Orthorhombic BaNiAs2 from first principles

This crystal was derived from BaPdSb2 (Cmcm) by replacing Sb by As, then replacing Pd by Ni.

How was it computed?
Structure relaxed by r2SCAN in our DFT code. Relaxed separately: the hybrid HSE06 (our DFT code), PBEsol (our DFT code) and the machine-learned potential SevenNet-l3i5.

Computing times, on virtual CPUs of a shared AMD EPYC server
Method | k-points | One run
r2SCAN (our DFT code) | 9×9×9 | 2.4 min on 1 CPU
PBEsol (our DFT code) | 9×9×9 | 1.7 min on 1 CPU
MVS (VASP) | 9×9×9 | not given
r2SCAN (our DFT code, second run) | 9×9×9 | 2.3 min on 2 CPUs
HSE06 (our DFT code) | 7×7×7 | 57 s on 8 CPUs
SevenNet-l3i5 | n/a | under 1 s on 1 CPU
PBEsol+DMFT (w2dynamics) | 8×8×8 | not given
One run is the wall time to compute the 8-atom cell from scratch, at fixed geometry with those k-points, plus any analysis of its bands, orbitals and charges, which differs between methods. DMFT's k-points and times are for primitive cells, which can have fewer atoms, and one run covers its bands and all the iterations of its loop.

The properties listed below are for a state with no moment on Ni. HSE06 tends to make a metal's bands too wide and its moments too large, so a GGA is often nearer to measurement. The density of states is a broadened average over interpolated bands, and can be 20% or more from the value at the Fermi level itself.

What does the calculation predict?
Property | r2SCAN | HSE06 | PBEsol | SevenNet-l3i5
Formation energy (eV/atom) | −0.814 | −0.788 | −0.770 | −0.730
Volume per atom (Å³) | 21.63 | 21.39 | 20.79 | 21.80
Bulk modulus (GPa) | n/a | n/a | 78 | n/a
Density of states at E_F (states/eV per atom) | 0.39 | 0.29 | 0.39 | n/a
Highest phonon at Γ (cm⁻¹) | 211 | 226 | 222 | 200

It has no band gap in r2SCAN, and the states at the Fermi level are mainly As p and Ni d. It has none in HSE06 either. Dynamical mean-field theory (PBEsol+DMFT in w2dynamics; U = 8.5 eV and J = 0.93 eV on Ni d; a static U of 2 eV on As p) describes the paramagnet at 600 K. Such results depend on U and J, and some true Mott insulators stay metals. The paramagnet is a Fermi liquid. It has a mass enhancement of 1.2 and no large unscreened d moment.

What is known of its stability?
At 0 K, r2SCAN finds no imaginary vibration at the zone centre, though SevenNet-l3i5 finds it unstable against strain.

Where are the atoms?
The crystal is orthorhombic (Cmcm). Its primitive cell in extended XYZ format, in Å:
8
Lattice="4.6475 0 0 0 0 4.4489 2.3238 -8.37 0" pbc="T T T"
Ni 2.324 -3.202 3.337
Ni 4.648 -5.168 1.112
As 2.324 -0.763 3.337
As 4.648 -7.607 1.112
As 4.648 -4.2 3.337
As 2.324 -4.17 1.112
Ba 2.324 -6.619 3.337
Ba 4.648 -1.752 1.112